Relaxed structures: In4PSb3

In In4PSb3, every P atom was replaced by N or As. Each began in the structure of In4PSb3, and the atoms and the lattice relaxed within its symmetry.

In4PSb3 (R3m), relaxed in HSE12s (our DFT code):
{"group": "R3m", "cell": {"a": 4.513, "c": 44.266}, "sites": [["In", "3a", 0, 0, 0.0017], ["In", "3a", 0, 0, 0.2486], ["In", "3a", 0, 0, 0.4952], ["In", "3a", 0, 0, 0.7549], ["P", "3a", 0, 0, 0.8127], ["Sb", "3a", 0, 0, 0.0654], ["Sb", "3a", 0, 0, 0.3123], ["Sb", "3a", 0, 0, 0.5593]]}

In4NSb3 (R3m), unstable to distortion according to a learned potential, relaxed in r2SCAN+SOC (our DFT code):
{"group": "R3m", "cell": {"a": 4.373, "c": 43.472}, "sites": [["In", "3a", 0, 0, 0.0045], ["In", "3a", 0, 0, 0.2469], ["In", "3a", 0, 0, 0.4888], ["In", "3a", 0, 0, 0.7628], ["N", "3a", 0, 0, 0.812], ["Sb", "3a", 0, 0, 0.0687], ["Sb", "3a", 0, 0, 0.3117], ["Sb", "3a", 0, 0, 0.5547]]}

In4NSb3 (R3m), unstable to distortion according to a learned potential, relaxed in LDA (CP2K):
{"group": "R3m", "cell": {"a": 4.305, "c": 43.054}, "sites": [["In", "3a", 0, 0, 0.0045], ["In", "3a", 0, 0, 0.247], ["In", "3a", 0, 0, 0.4887], ["In", "3a", 0, 0, 0.7629], ["N", "3a", 0, 0, 0.8123], ["Sb", "3a", 0, 0, 0.0686], ["Sb", "3a", 0, 0, 0.3116], ["Sb", "3a", 0, 0, 0.5544]]}

In4AsSb3 (R3m), relaxed in r2SCAN+SOC (our DFT code):
{"group": "R3m", "cell": {"a": 4.559, "c": 44.667}, "sites": [["As", "3a", 0, 0, 0.1873], ["In", "3a", 0, 0, 0.2466], ["In", "3a", 0, 0, 0.5035], ["In", "3a", 0, 0, 0.751], ["In", "3a", 0, 0, 0.9988], ["Sb", "3a", 0, 0, 0.4398], ["Sb", "3a", 0, 0, 0.6876], ["Sb", "3a", 0, 0, 0.9355]]}

In4AsSb3 (R3m), relaxed in HSE12s (our DFT code):
{"group": "R3m", "cell": {"a": 4.551, "c": 44.569}, "sites": [["As", "3a", 0, 0, 0.8127], ["In", "3a", 0, 0, 0.0012], ["In", "3a", 0, 0, 0.249], ["In", "3a", 0, 0, 0.4967], ["In", "3a", 0, 0, 0.7533], ["Sb", "3a", 0, 0, 0.0645], ["Sb", "3a", 0, 0, 0.3124], ["Sb", "3a", 0, 0, 0.5603]]}

In4AsSb3 (R3m), held on the lattice of In4PSb3, relaxed in r2SCAN+SOC (our DFT code):
{"group": "R3m", "cell": {"a": 4.522, "c": 44.377}, "sites": [["As", "3a", 0, 0, 0.8128], ["In", "3a", 0, 0, 0.0013], ["In", "3a", 0, 0, 0.249], ["In", "3a", 0, 0, 0.4965], ["In", "3a", 0, 0, 0.7535], ["Sb", "3a", 0, 0, 0.0645], ["Sb", "3a", 0, 0, 0.3123], ["Sb", "3a", 0, 0, 0.5601]]}

In4AsSb3 (R3m), held on the lattice of In4PSb3, relaxed in HSE06 (our DFT code):
{"group": "R3m", "cell": {"a": 4.518, "c": 44.311}, "sites": [["As", "3a", 0, 0, 0.1872], ["In", "3a", 0, 0, 0.2467], ["In", "3a", 0, 0, 0.5034], ["In", "3a", 0, 0, 0.751], ["In", "3a", 0, 0, 0.9988], ["Sb", "3a", 0, 0, 0.4398], ["Sb", "3a", 0, 0, 0.6876], ["Sb", "3a", 0, 0, 0.9355]]}

In4AsSb3 (R3m), held on the lattice of In4PSb3, relaxed in LDA (CP2K):
{"group": "R3m", "cell": {"a": 4.463, "c": 43.768}, "sites": [["As", "3a", 0, 0, 0.1871], ["In", "3a", 0, 0, 0.2466], ["In", "3a", 0, 0, 0.5035], ["In", "3a", 0, 0, 0.751], ["In", "3a", 0, 0, 0.9988], ["Sb", "3a", 0, 0, 0.4399], ["Sb", "3a", 0, 0, 0.6877], ["Sb", "3a", 0, 0, 0.9355]]}
